Relaxed structures: Zn2GaPN4

In Zn2GaPN4, every Ga atom was replaced by Al or In. Each began in the structure of Zn2GaPN4, and the atoms and the lattice relaxed within its symmetry.

Zn2GaPN4 (I-4), relaxed in r2SCAN (VASP):
{"group": "I-4", "cell": {"a": 4.474, "c": 8.48}, "sites": [["Ga", "2b", 0, 0, 0.5], ["N", "8g", 0.2042, 0.2791, 0.3634], ["P", "2c", 0, 0.5, 0.25], ["Zn", "2a", 0, 0, 0], ["Zn", "2d", 0, 0.5, 0.75]]}

Zn2GaPN4 (I-4), relaxed in optB86b-vdW+U (VASP):
{"group": "I-4", "cell": {"a": 4.451, "c": 8.492}, "sites": [["Ga", "2b", 0, 0, 0.5], ["N", "8g", 0.2102, 0.279, 0.3637], ["P", "2c", 0, 0.5, 0.25], ["Zn", "2a", 0, 0, 0], ["Zn", "2d", 0, 0.5, 0.75]]}

Zn2GaPN4 (I-4), relaxed in r2SCAN+rVV10 (VASP):
{"group": "I-4", "cell": {"a": 4.464, "c": 8.463}, "sites": [["Ga", "2b", 0, 0, 0.5], ["N", "8g", 0.2047, 0.2789, 0.3635], ["P", "2c", 0, 0.5, 0.25], ["Zn", "2a", 0, 0, 0], ["Zn", "2d", 0, 0.5, 0.75]]}

Zn2GaPN4 (I-4), relaxed in HSEsol (VASP):
{"group": "I-4", "cell": {"a": 4.443, "c": 8.424}, "sites": [["Ga", "2b", 0, 0, 0.5], ["N", "8g", 0.2039, 0.2783, 0.3636], ["P", "2c", 0, 0.5, 0.25], ["Zn", "2a", 0, 0, 0], ["Zn", "2d", 0, 0.5, 0.75]]}

Zn2GaPN4 (I-4), relaxed in AM05 (SIESTA):
{"group": "I-4", "cell": {"a": 4.479, "c": 8.486}, "sites": [["Ga", "2b", 0, 0, 0.5], ["N", "8g", 0.2081, 0.2772, 0.3642], ["P", "2c", 0, 0.5, 0.25], ["Zn", "2a", 0, 0, 0], ["Zn", "2d", 0, 0.5, 0.75]]}

Zn2AlPN4 (I-4), relaxed in r2SCAN (VASP):
{"group": "I-4", "cell": {"a": 4.441, "c": 8.402}, "sites": [["Al", "2b", 0, 0, 0.5], ["N", "8g", 0.1966, 0.273, 0.3662], ["P", "2c", 0, 0.5, 0.25], ["Zn", "2a", 0, 0, 0], ["Zn", "2d", 0, 0.5, 0.75]]}

Zn2AlPN4 (I-4), relaxed in optB86b-vdW+U (VASP):
{"group": "I-4", "cell": {"a": 4.419, "c": 8.426}, "sites": [["Al", "2b", 0, 0, 0.5], ["N", "8g", 0.2028, 0.2731, 0.3664], ["P", "2c", 0, 0.5, 0.25], ["Zn", "2a", 0, 0, 0], ["Zn", "2d", 0, 0.5, 0.75]]}

Zn2AlPN4 (I-4), relaxed in HSEsol (VASP):
{"group": "I-4", "cell": {"a": 4.412, "c": 8.366}, "sites": [["Al", "2b", 0, 0, 0.5], ["N", "8g", 0.1975, 0.2731, 0.366], ["P", "2c", 0, 0.5, 0.25], ["Zn", "2a", 0, 0, 0], ["Zn", "2d", 0, 0.5, 0.75]]}

Zn2AlPN4 (I-4), relaxed in AM05 (SIESTA):
{"group": "I-4", "cell": {"a": 4.444, "c": 8.427}, "sites": [["Al", "2b", 0, 0, 0.5], ["N", "8g", 0.201, 0.2719, 0.3668], ["P", "2c", 0, 0.5, 0.25], ["Zn", "2a", 0, 0, 0], ["Zn", "2d", 0, 0.5, 0.75]]}

Zn2InPN4 (I-4), relaxed in r2SCAN (VASP):
{"group": "I-4", "cell": {"a": 4.553, "c": 8.916}, "sites": [["In", "2b", 0, 0, 0.5], ["N", "8g", 0.2014, 0.7214, 0.1439], ["P", "2c", 0, 0.5, 0.25], ["Zn", "2a", 0, 0, 0], ["Zn", "2d", 0, 0.5, 0.75]]}

Zn2InPN4 (I-4), relaxed in optB86b-vdW+U (VASP):
{"group": "I-4", "cell": {"a": 4.533, "c": 8.911}, "sites": [["In", "2b", 0, 0, 0.5], ["N", "8g", 0.2013, 0.7273, 0.1436], ["P", "2c", 0, 0.5, 0.25], ["Zn", "2a", 0, 0, 0], ["Zn", "2d", 0, 0.5, 0.75]]}

Zn2InPN4 (I-4), relaxed in r2SCAN+rVV10 (VASP):
{"group": "I-4", "cell": {"a": 4.542, "c": 8.898}, "sites": [["In", "2b", 0, 0, 0.5], ["N", "8g", 0.2016, 0.722, 0.1439], ["P", "2c", 0, 0.5, 0.25], ["Zn", "2a", 0, 0, 0], ["Zn", "2d", 0, 0.5, 0.75]]}

Zn2InPN4 (I-4), relaxed in HSEsol (VASP):
{"group": "I-4", "cell": {"a": 4.519, "c": 8.846}, "sites": [["In", "2b", 0, 0, 0.5], ["N", "8g", 0.2027, 0.7208, 0.1435], ["P", "2c", 0, 0.5, 0.25], ["Zn", "2a", 0, 0, 0], ["Zn", "2d", 0, 0.5, 0.75]]}

Zn2InPN4 (I-4), relaxed in AM05 (SIESTA):
{"group": "I-4", "cell": {"a": 4.559, "c": 8.92}, "sites": [["In", "2b", 0, 0, 0.5], ["N", "8g", 0.2035, 0.7256, 0.1432], ["P", "2c", 0, 0.5, 0.25], ["Zn", "2a", 0, 0, 0], ["Zn", "2d", 0, 0.5, 0.75]]}

Zn2InPN4 (I-4), held on the lattice of Zn2GaPN4, relaxed in r2SCAN (VASP):
{"group": "I-4", "cell": {"a": 4.474, "c": 8.481}, "sites": [["In", "2b", 0, 0, 0.5], ["N", "8g", 0.2022, 0.7255, 0.1438], ["P", "2c", 0, 0.5, 0.25], ["Zn", "2a", 0, 0, 0], ["Zn", "2d", 0, 0.5, 0.75]]}

Zn2InPN4 (I-4), held on the lattice of Zn2GaPN4, relaxed in PBEsol (Quantum ESPRESSO):
{"group": "I-4", "cell": {"a": 4.459, "c": 8.495}, "sites": [["In", "2b", 0, 0, 0.5], ["N", "8g", 0.2041, 0.7273, 0.1432], ["P", "2c", 0, 0.5, 0.25], ["Zn", "2a", 0, 0, 0], ["Zn", "2d", 0, 0.5, 0.75]]}

Zn2InPN4 (I-4), held on the lattice of Zn2GaPN4, relaxed in optB86b-vdW+U (VASP):
{"group": "I-4", "cell": {"a": 4.451, "c": 8.491}, "sites": [["In", "2b", 0, 0, 0.5], ["N", "8g", 0.2021, 0.7316, 0.1436], ["P", "2c", 0, 0.5, 0.25], ["Zn", "2a", 0, 0, 0], ["Zn", "2d", 0, 0.5, 0.75]]}

Zn2InPN4 (I-4), held on the lattice of Zn2GaPN4, relaxed in HSEsol (VASP):
{"group": "I-4", "cell": {"a": 4.442, "c": 8.425}, "sites": [["In", "2b", 0, 0, 0.5], ["N", "8g", 0.2034, 0.725, 0.1434], ["P", "2c", 0, 0.5, 0.25], ["Zn", "2a", 0, 0, 0], ["Zn", "2d", 0, 0.5, 0.75]]}

Zn2InPN4 (I-4), held on the lattice of Zn2GaPN4, relaxed in HSE06 (VASP):
{"group": "I-4", "cell": {"a": 4.48, "c": 8.467}, "sites": [["In", "2b", 0, 0, 0.5], ["N", "8g", 0.2027, 0.7233, 0.1435], ["P", "2c", 0, 0.5, 0.25], ["Zn", "2a", 0, 0, 0], ["Zn", "2d", 0, 0.5, 0.75]]}

Zn2InPN4 (I-4), held on the lattice of Zn2GaPN4, relaxed in AM05 (SIESTA):
{"group": "I-4", "cell": {"a": 4.478, "c": 8.486}, "sites": [["In", "2b", 0, 0, 0.5], ["N", "8g", 0.2043, 0.7292, 0.1432], ["P", "2c", 0, 0.5, 0.25], ["Zn", "2a", 0, 0, 0], ["Zn", "2d", 0, 0.5, 0.75]]}
